Relaxed structures: Cd4ZnTe5

Films of Cd4ZnTe5 with (010) faces were cut to different thicknesses. Each has the bulk's composition, and bare surfaces. Indices refer to the conventional cell of the ordered crystal (Cm). On the cubic axes of the simpler crystal in which Zn and Cd aren't told apart, (010) is of the type {110}. The in-plane lattice was held at the bulk's, and all atoms relaxed.

Cd4ZnTe5 (Cm), relaxed in HSE06:
{"group": "Cm", "cell": {"a": 15.187, "b": 4.575, "c": 11.227, "beta": 119.38}, "sites": [["Cd", "2a", 0.0034, 0, 0.0091], ["Cd", "2a", 0.1978, 0, 0.792], ["Cd", "2a", 0.3037, 0.5, 0.2029], ["Cd", "2a", 0.3963, 0, 0.597], ["Te", "2a", 0.0094, 0, 0.2661], ["Te", "2a", 0.0959, 0.5, 0.6357], ["Te", "2a", 0.2023, 0, 0.0475], ["Te", "2a", 0.2895, 0.5, 0.4463], ["Te", "2a", 0.4021, 0, 0.8532], ["Zn", "2a", 0.0994, 0.5, 0.4002]]}

The (010) surface of Cd4ZnTe5 (Cm), 4.5 Å film, relaxed in HSE06:
20
Lattice="13.7654 -0.0006 0 -3.0835 10.7968 0 0 0 15.2606" pbc="T T F"
Te 3.299 3.688 6.149
Te -1.402 10.154 6.141
Te 9.518 1.632 6.33
Te 10.914 5.727 6.336
Te 4.733 8.089 6.326
Cd 3.592 1.108 7.169
Cd -1.002 7.624 7.235
Zn 11.255 3.324 7.315
Cd 5.087 5.495 7.298
Cd 6.645 9.839 7.362
Cd 1.304 4.441 7.899
Zn 2.831 8.723 7.946
Cd 13.512 0.096 7.962
Cd 7.422 2.225 8.026
Cd 8.933 6.506 8.091
Te 5.573 0.329 8.924
Te -0.608 2.691 8.935
Te 1.094 7.031 8.93
Te 7.022 4.756 9.119
Te 8.64 9.086 9.112

The (010) surface of Cd4ZnTe5 (Cm), 4.5 Å film, relaxed in PBEsol:
20
Lattice="13.604 0.0011 0 -3.0459 10.6726 0 0 0 15.2606" pbc="T T F"
Te 3.261 3.645 6.146
Te -1.383 10.035 6.136
Te 9.411 1.621 6.321
Te 10.789 5.656 6.327
Te 4.675 7.999 6.323
Cd 3.548 1.094 7.188
Cd -0.991 7.534 7.249
Zn 11.124 3.287 7.323
Cd 5.026 5.433 7.313
Cd 6.568 9.732 7.371
Cd 13.351 0.097 7.947
Cd 1.289 4.395 7.89
Zn 2.799 8.623 7.938
Cd 7.334 2.198 8.011
Cd 8.827 6.431 8.073
Te 5.51 0.319 8.933
Te -0.604 2.662 8.938
Te 1.086 6.956 8.94
Te 6.942 4.7 9.124
Te 8.54 8.982 9.114

The (010) surface of Cd4ZnTe5 (Cm), 4.5 Å film, relaxed in r2SCAN:
20
Lattice="13.7462 -0.0042 0 -3.0819 10.7792 0 0 0 15.2606" pbc="T T F"
Te 3.298 3.676 6.141
Te -1.403 10.133 6.134
Te 9.52 1.632 6.324
Te 10.906 5.705 6.335
Te 4.717 8.08 6.331
Cd 3.581 1.102 7.182
Zn 11.237 3.317 7.318
Cd 5.07 5.487 7.313
Cd -1.005 7.611 7.253
Cd 6.63 9.827 7.378
Cd 13.484 0.095 7.948
Cd 1.297 4.439 7.882
Zn 2.823 8.709 7.943
Cd 7.409 2.22 8.007
Cd 8.914 6.489 8.078
Te 5.573 0.317 8.926
Te -0.615 2.692 8.929
Te 1.105 7.023 8.936
Te 7.011 4.741 9.126
Te 8.63 9.064 9.12

The (010) surface of Cd4ZnTe5 (Cm), 6.8 Å film, relaxed in HSE06:
30
Lattice="13.7654 -0.0006 0 -3.0835 10.7968 0 0 0 17.5212" pbc="T T F"
Te 9.317 1.724 6.3
Te 3.014 3.751 6.259
Te 10.776 5.769 6.304
Te -1.564 10.228 6.264
Te 4.454 8.194 6.403
Cd 3.61 1.127 6.924
Cd 5.026 5.53 6.927
Cd -0.991 7.596 6.927
Cd 6.616 9.851 6.948
Zn 11.243 3.315 7.021
Te 5.596 0.398 8.761
Cd 7.933 2.089 8.761
Te -0.675 2.663 8.761
Cd 1.747 4.239 8.761
Te 7.011 4.801 8.761
Cd 9.45 6.303 8.761
Te 1.049 7.025 8.761
Zn 3.28 8.59 8.761
Te 8.594 9.054 8.761
Cd -2.837 10.711 8.761
Zn 11.243 3.315 10.5
Cd 3.61 1.127 10.597
Cd 5.026 5.53 10.594
Cd -0.991 7.596 10.594
Cd 6.616 9.851 10.574
Te 4.454 8.194 11.119
Te 9.317 1.724 11.221
Te 10.776 5.769 11.217
Te 3.014 3.751 11.262
Te -1.564 10.228 11.257

The (010) surface of Cd4ZnTe5 (Cm), 6.8 Å film, relaxed in PBEsol:
30
Lattice="13.604 0.0011 0 -3.0459 10.6726 0 0 0 17.5212" pbc="T T F"
Te 9.211 1.712 6.31
Te 2.966 3.711 6.268
Te 10.645 5.697 6.312
Te -1.556 10.116 6.273
Te 4.386 8.108 6.419
Cd 3.555 1.12 6.982
Cd 4.951 5.472 6.985
Cd -0.997 7.515 6.984
Cd 6.527 9.744 7.008
Zn 11.105 3.281 7.072
Te 5.552 0.383 8.761
Cd 7.867 2.052 8.761
Te -0.647 2.63 8.761
Cd 1.75 4.188 8.761
Te 6.948 4.735 8.761
Cd 9.366 6.217 8.761
Te 1.058 6.945 8.761
Zn 3.255 8.486 8.761
Te 8.521 8.939 8.761
Cd -2.779 10.587 8.761
Zn 11.105 3.281 10.449
Cd 3.555 1.12 10.54
Cd 4.951 5.472 10.536
Cd -0.997 7.515 10.537
Cd 6.527 9.744 10.513
Te 4.386 8.108 11.103
Te 9.211 1.712 11.211
Te 10.645 5.697 11.209
Te -1.556 10.116 11.248
Te 2.966 3.711 11.253

The (010) surface of Cd4ZnTe5 (Cm), 6.8 Å film, relaxed in r2SCAN:
30
Lattice="13.7462 -0.0042 0 -3.0819 10.7792 0 0 0 17.5212" pbc="T T F"
Te 9.317 1.723 6.296
Te 3.001 3.744 6.253
Te 10.767 5.743 6.299
Te -1.569 10.211 6.258
Te 4.435 8.188 6.41
Cd 3.595 1.127 6.95
Zn 11.219 3.308 7.046
Cd 4.999 5.526 6.956
Cd -1.002 7.586 6.955
Cd 6.597 9.837 6.979
Te 5.6 0.391 8.761
Cd 7.943 2.077 8.761
Te -0.678 2.66 8.761
Cd 1.752 4.229 8.761
Te 7.005 4.785 8.761
Cd 9.455 6.272 8.761
Te 1.061 7.018 8.761
Zn 3.277 8.578 8.761
Te 8.596 9.022 8.761
Cd -2.823 10.694 8.761
Zn 11.219 3.308 10.475
Cd 6.597 9.837 10.542
Cd 3.595 1.127 10.571
Cd 4.999 5.526 10.565
Cd -1.002 7.586 10.566
Te 4.435 8.188 11.111
Te 9.317 1.723 11.225
Te 10.767 5.743 11.223
Te 3.001 3.744 11.268
Te -1.569 10.211 11.263

The (010) surface of Cd4ZnTe5 (Cm), 9.0 Å film, relaxed in HSE06:
40
Lattice="13.7654 -0.0006 0 -3.0835 10.7968 0 0 0 19.7818" pbc="T T F"
Te 9.348 1.716 6.234
Te 3.043 3.742 6.184
Te 10.805 5.765 6.243
Te -1.565 10.231 6.184
Te 4.448 8.181 6.367
Cd 3.546 1.139 7.023
Cd 4.974 5.539 7.048
Cd -1.05 7.635 7.03
Zn 11.191 3.338 7.113
Cd 6.542 9.872 7.063
Cd 1.628 4.275 8.547
Cd -2.983 10.784 8.541
Cd 7.821 2.113 8.558
Cd 9.344 6.364 8.56
Zn 3.169 8.609 8.624
Te 5.538 0.401 8.822
Te 6.97 4.817 8.845
Te 0.981 7.045 8.84
Te -0.755 2.708 8.873
Te 8.518 9.084 8.851
Te 9.406 1.646 10.942
Te 3.178 3.686 10.931
Te 4.586 8.106 10.909
Te -1.454 10.216 10.937
Te 10.879 5.799 10.959
Cd 4.003 0.966 11.222
Zn 11.593 3.21 11.157
Cd 5.441 5.385 11.241
Cd -0.604 7.512 11.224
Cd 6.969 9.673 11.234
Cd 13.398 0.14 12.734
Cd 1.201 4.474 12.719
Zn 2.766 8.737 12.669
Cd 7.374 2.237 12.752
Cd 8.887 6.537 12.759
Te 12.872 2.783 13.415
Te 5.464 0.367 13.539
Te 0.924 7.115 13.548
Te 6.859 4.833 13.598
Te 8.384 9.14 13.598

The (010) surface of Cd4ZnTe5 (Cm), 9.0 Å film, relaxed in PBEsol:
40
Lattice="13.604 0.0011 0 -3.0459 10.6726 0 0 0 19.7818" pbc="T T F"
Te 2.998 3.699 6.204
Te -1.555 10.116 6.209
Te 9.242 1.704 6.253
Te 10.68 5.694 6.26
Te 4.383 8.096 6.394
Cd 3.486 1.132 7.093
Cd 4.895 5.482 7.115
Cd -1.055 7.553 7.099
Cd 6.451 9.77 7.133
Zn 11.05 3.305 7.167
Cd 7.742 2.081 8.568
Cd 1.618 4.223 8.561
Cd 9.252 6.284 8.569
Zn 3.141 8.507 8.641
Cd -2.937 10.663 8.559
Te 5.484 0.389 8.845
Te -0.741 2.678 8.896
Te 6.9 4.758 8.863
Te 0.985 6.964 8.864
Te 8.433 8.974 8.875
Te 9.31 1.628 10.918
Te 3.154 3.637 10.907
Te 10.764 5.726 10.937
Te 4.538 8.015 10.886
Te -1.425 10.093 10.918
Zn 11.466 3.172 11.141
Cd 3.973 0.947 11.213
Cd 5.388 5.327 11.223
Cd -0.583 7.417 11.214
Cd 6.897 9.56 11.221
Cd 1.172 4.433 12.648
Zn 2.725 8.641 12.615
Cd 13.22 0.146 12.667
Cd 7.27 2.217 12.683
Cd 8.765 6.469 12.689
Te 12.708 2.76 13.388
Te 5.401 0.358 13.521
Te 0.917 7.04 13.529
Te 6.77 4.78 13.573
Te 8.277 9.036 13.577

The (010) surface of Cd4ZnTe5 (Cm), 9.0 Å film, relaxed in r2SCAN:
40
Lattice="13.7462 -0.0042 0 -3.0819 10.7792 0 0 0 19.7818" pbc="T T F"
Te 9.35 1.716 6.23
Te 3.033 3.733 6.177
Te 10.799 5.74 6.239
Te -1.572 10.213 6.18
Te 4.426 8.175 6.379
Cd 3.524 1.14 7.054
Zn 11.167 3.333 7.133
Cd 4.943 5.535 7.082
Cd -1.064 7.627 7.063
Cd 6.517 9.863 7.101
Cd 1.628 4.264 8.545
Cd -2.978 10.769 8.542
Cd 7.823 2.104 8.555
Cd 9.346 6.34 8.559
Zn 3.166 8.594 8.633
Te 5.54 0.392 8.824
Te 6.964 4.805 8.848
Te 0.992 7.036 8.846
Te -0.76 2.708 8.876
Te 8.512 9.057 8.86
Te 9.406 1.644 10.935
Te 3.18 3.669 10.922
Te 4.572 8.095 10.906
Te -1.45 10.197 10.933
Te 10.872 5.78 10.958
Zn 11.58 3.203 11.148
Cd 4.013 0.952 11.223
Cd 5.436 5.377 11.239
Cd -0.591 7.495 11.227
Cd 6.961 9.652 11.237
Zn 2.753 8.724 12.649
Cd 13.357 0.143 12.7
Cd 7.35 2.235 12.719
Cd 1.185 4.476 12.681
Cd 8.856 6.527 12.728
Te 12.84 2.783 13.402
Te 5.467 0.352 13.542
Te 6.842 4.822 13.601
Te 0.936 7.108 13.552
Te 8.365 9.121 13.605
